Relaxed structures: BaSrB2F10

In BaSrB2F10, every B atom was replaced by Al, P or Ga. Each began in the structure of BaSrB2F10, and the atoms and the lattice relaxed within its symmetry.

BaSrB2F10 (Imm2), unstable to distortion according to a learned potential, relaxed in r2SCAN (VASP):
{"group": "Imm2", "cell": {"a": 4.76, "b": 10.232, "c": 7.438}, "sites": [["B", "4d", 0, 0.2534, 0.4103], ["Ba", "2b", 0, 0.5, 0.9916], ["F", "2a", 0, 0, 0.6746], ["F", "2b", 0, 0.5, 0.6386], ["F", "4d", 0, 0.1345, 0.311], ["F", "4d", 0, 0.3636, 0.2998], ["F", "8e", 0.2424, 0.2559, 0.5152], ["Sr", "2a", 0, 0, 0.0026]]}

BaSrB2F10 (Imm2), unstable to distortion according to a learned potential, relaxed in PBEsol (VASP):
{"group": "Imm2", "cell": {"a": 4.749, "b": 10.258, "c": 7.425}, "sites": [["B", "4d", 0, 0.2528, 0.4093], ["Ba", "2b", 0, 0.5, 0.9935], ["F", "2a", 0, 0, 0.6769], ["F", "2b", 0, 0.5, 0.6422], ["F", "4d", 0, 0.1338, 0.31], ["F", "4d", 0, 0.3634, 0.2986], ["F", "8e", 0.2436, 0.2553, 0.5146], ["Sr", "2a", 0, 0, 0.0035]]}

BaSrAl2F10 (Imm2), unstable to distortion according to a learned potential, relaxed in PBEsol (VASP) (doubtful: it relaxed to a cell whose proportions differ from the given one's by over 8%):
{"group": "Imm2", "cell": {"a": 5.093, "b": 11.642, "c": 7.048}, "sites": [["Al", "4d", 0, 0.2455, 0.3932], ["Ba", "2b", 0, 0.5, 0.9956], ["F", "2a", 0, 0, 0.6609], ["F", "2b", 0, 0.5, 0.644], ["F", "4d", 0, 0.1161, 0.2804], ["F", "4d", 0, 0.3826, 0.313], ["F", "8e", 0.2352, 0.2632, 0.0357], ["Sr", "2a", 0, 0, 0.9939]]}

BaSrAl2F10 (Imm2), unstable to distortion according to a learned potential, relaxed in HSE06 (VASP):
{"group": "Imm2", "cell": {"a": 5.266, "b": 11.213, "c": 7.342}, "sites": [["Al", "4d", 0, 0.253, 0.4035], ["Ba", "2b", 0, 0.5, 0.9876], ["F", "2a", 0, 0, 0.6805], ["F", "2b", 0, 0.5, 0.64], ["F", "4d", 0, 0.1174, 0.3023], ["F", "4d", 0, 0.3812, 0.2877], ["F", "8e", 0.2346, 0.2438, 0.0278], ["Sr", "2a", 0, 0, 0.0042]]}

BaSrP2F10 (Imm2), unstable to distortion according to a learned potential, relaxed in PBEsol (VASP) (doubtful: it relaxed to a cell whose proportions differ from the given one's by over 8%):
{"group": "Imm2", "cell": {"a": 4.71, "b": 13.401, "c": 7.287}, "sites": [["Ba", "2b", 0, 0.5, 0.0324], ["F", "2a", 0, 0, 0.7293], ["F", "2b", 0, 0.5, 0.6724], ["F", "4d", 0, 0.0964, 0.3527], ["F", "4d", 0, 0.3731, 0.335], ["F", "8e", 0.2498, 0.2397, 0.4735], ["P", "4d", 0, 0.2416, 0.325], ["Sr", "2a", 0, 0, 0.0568]]}

BaSrGa2F10 (Imm2), unstable to distortion according to a learned potential, relaxed in PBEsol (VASP):
{"group": "Imm2", "cell": {"a": 4.978, "b": 14.955, "c": 5.897}, "sites": [["Ba", "2b", 0, 0.5, 0.0398], ["F", "2a", 0, 0, 0.6592], ["F", "2b", 0, 0.5, 0.6269], ["F", "4d", 0, 0.1239, 0.2941], ["F", "4d", 0, 0.3724, 0.3129], ["F", "8e", 0.2484, 0.2538, 0.0531], ["Ga", "4d", 0, 0.249, 0.3061], ["Sr", "2a", 0, 0, 0.046]]}

BaSrGa2F10 (Imm2), unstable to distortion according to a learned potential, relaxed in HSE06 (VASP):
{"group": "Imm2", "cell": {"a": 5.058, "b": 15.346, "c": 5.817}, "sites": [["Ba", "2b", 0, 0.5, 0.0535], ["F", "2a", 0, 0, 0.6641], ["F", "2b", 0, 0.5, 0.6282], ["F", "4d", 0, 0.127, 0.2911], ["F", "4d", 0, 0.3691, 0.3083], ["F", "8e", 0.2487, 0.253, 0.0501], ["Ga", "4d", 0, 0.2488, 0.3029], ["Sr", "2a", 0, 0, 0.0595]]}

BaSrP2F10 (Imm2), held on the lattice of BaSrB2F10, relaxed in r2SCAN (VASP):
{"group": "Imm2", "cell": {"a": 4.76, "b": 10.231, "c": 7.438}, "sites": [["Ba", "2b", 0, 0.5, 0.9654], ["F", "2a", 0, 0, 0.3054], ["F", "2b", 0, 0.5, 0.2811], ["F", "4d", 0, 0.1021, 0.7033], ["F", "4d", 0, 0.4024, 0.5726], ["F", "8e", 0.2402, 0.2673, 0.0375], ["P", "4d", 0, 0.2604, 0.6732], ["Sr", "2a", 0, 0, 0.9895]]}

BaSrP2F10 (Imm2), held on the lattice of BaSrB2F10, relaxed in PBEsol (VASP):
{"group": "Imm2", "cell": {"a": 4.749, "b": 10.258, "c": 7.426}, "sites": [["Ba", "2b", 0, 0.5, 0.0369], ["F", "2a", 0, 0, 0.6916], ["F", "2b", 0, 0.5, 0.7275], ["F", "4d", 0, 0.1039, 0.2846], ["F", "4d", 0, 0.4015, 0.4376], ["F", "8e", 0.2401, 0.2708, 0.9632], ["P", "4d", 0, 0.2615, 0.3263], ["Sr", "2a", 0, 0, 0.0048]]}

BaSrP2F10 (Imm2), held on the lattice of BaSrB2F10, relaxed in HSE06 (VASP):
{"group": "Imm2", "cell": {"a": 4.792, "b": 10.423, "c": 7.516}, "sites": [["Ba", "2b", 0, 0.5, 0.9653], ["F", "2a", 0, 0, 0.302], ["F", "2b", 0, 0.5, 0.2771], ["F", "4d", 0, 0.1042, 0.7072], ["F", "4d", 0, 0.4012, 0.5725], ["F", "8e", 0.2441, 0.2685, 0.0385], ["P", "4d", 0, 0.2602, 0.6719], ["Sr", "2a", 0, 0, 0.9881]]}
